Au2TeS3 (Cc)

Au2TeS3 was derived from Ag2TeS3 (Cc) by replacing Ag by Au.

How was it computed?
The geometry is from PBEsol (our DFT code, 420 eV cutoff) under symmetry constraints. Single-point runs followed with the hybrid HSE06 (our DFT code). Values from the machine-learned potential PET-OMAD-S follow a separate relaxation.

Computing times, on virtual CPUs of a shared AMD EPYC server
Method | k-points | One run
PBEsol (our DFT code) | 5×5×4 | 1.8 min on 1 CPU
mBEEF (VASP) | 5×5×4 | not given
r2SCAN (our DFT code) | 5×5×4 | 1.7 min on 1 CPU
HISS (our DFT code) | 3×3×2 | 2.2 min on 1 CPU
HSE06 (our DFT code) | 3×3×2 | 2.2 min on 1 CPU
PET-OMAD-S | n/a | under 1 s on 1 CPU
One run is the wall time to compute the 12-atom cell from scratch, at fixed geometry with those k-points, plus any analysis of its bands, orbitals and charges, which differs between methods.

Spin-orbit coupling is left out of the properties listed below, though the crystal holds Te. The formation energy's elemental references include the S8 molecule.

Where are the atoms?
The crystal is monoclinic (Cc). Its primitive cell in extended XYZ format, in Å:
12
Lattice="3.4042 -5.6595 -0.0654 3.4042 5.6595 -0.0654 -3.3194 0 7.1537" pbc="T T T"
S -1.134 -3.007 6.352
S 0.526 3.007 2.776
S 0.833 -0.513 1.853
S -0.826 0.513 5.43
S 3.817 1.566 2.107
S 2.157 -1.566 5.684
Au 3.223 -4.624 0.418
Au 1.564 4.624 3.995
Au 1.443 -2.887 3.884
Au 3.103 2.887 0.308
Te 0.132 -1.074 7.041
Te 1.791 1.074 3.464

What does the calculation predict?
Property | PBEsol | HSE06 | PET-OMAD-S
Band gap (eV) | 0.69 | 1.48 | n/a
Formation energy (eV/atom) | 0.053 | n/a | 0.072
Volume per atom (Å³) | 22.77 | n/a | 22.64
Highest TO phonon at Γ (cm⁻¹) | 349 | n/a | 347

In PBEsol the gap is indirect; the valence edge is mainly S p and Au d; the conduction edge is mainly Te p and S p. r2SCAN in our DFT code disagrees on the volume per atom, giving 25.63 Å³.

What is known of its stability?
At 0 K, PBEsol finds no imaginary vibration at the zone centre, though PET-OMAD-S finds it unstable against strain. In PBEsol it is unstable against its elements.